Relaxed structures: LaNi2P2

One point defect at a time was put into LaNi2P2: P vacancy; Ni vacancy; La vacancy. The perfect cell has 25 atoms. Its lattice was held, and the atoms relaxed.

A neutral P vacancy in LaNi2P2 (I4/mmm), 25-atom cell, relaxed in PBE (Quantum ESPRESSO):
{"group": "I4", "cell": {"a": 8.967, "c": 9.683}, "sites": [["La", "2a", 0, 0, 0.9908], ["La", "8c", 0.095, 0.2922, 0.5048], ["Ni", "4b", 0, 0.5, 0.2501], ["Ni", "8c", 0.1014, 0.8041, 0.2443], ["Ni", "8c", 0.1132, 0.7683, 0.7663], ["P", "2a", 0, 0, 0.3681], ["P", "8c", 0.0937, 0.2987, 0.125], ["P", "8c", 0.1021, 0.2994, 0.8621]]}

A neutral Ni vacancy in LaNi2P2 (I4/mmm), 25-atom cell, relaxed in PBE (Quantum ESPRESSO):
{"group": "I-4", "cell": {"a": 8.967, "c": 9.683}, "sites": [["La", "2a", 0, 0, 0], ["La", "8g", 0.0983, 0.3047, 0.494], ["Ni", "2d", 0, 0.5, 0.75], ["Ni", "8g", 0.0967, 0.8003, 0.7504], ["Ni", "8g", 0.1005, 0.8023, 0.2531], ["P", "4e", 0, 0, 0.3716], ["P", "8g", 0.1006, 0.2981, 0.1309], ["P", "8g", 0.1023, 0.3, 0.8679]]}

A neutral La vacancy in LaNi2P2 (I4/mmm), 25-atom cell, relaxed in PBE (Quantum ESPRESSO):
{"group": "I4/m", "cell": {"a": 8.967, "c": 9.683}, "sites": [["La", "8h", 0.103, 0.303, 0.5], ["Ni", "4d", 0, 0.5, 0.25], ["Ni", "16i", 0.0958, 0.8025, 0.2486], ["P", "4e", 0, 0, 0.3721], ["P", "16i", 0.102, 0.2993, 0.1327]]}
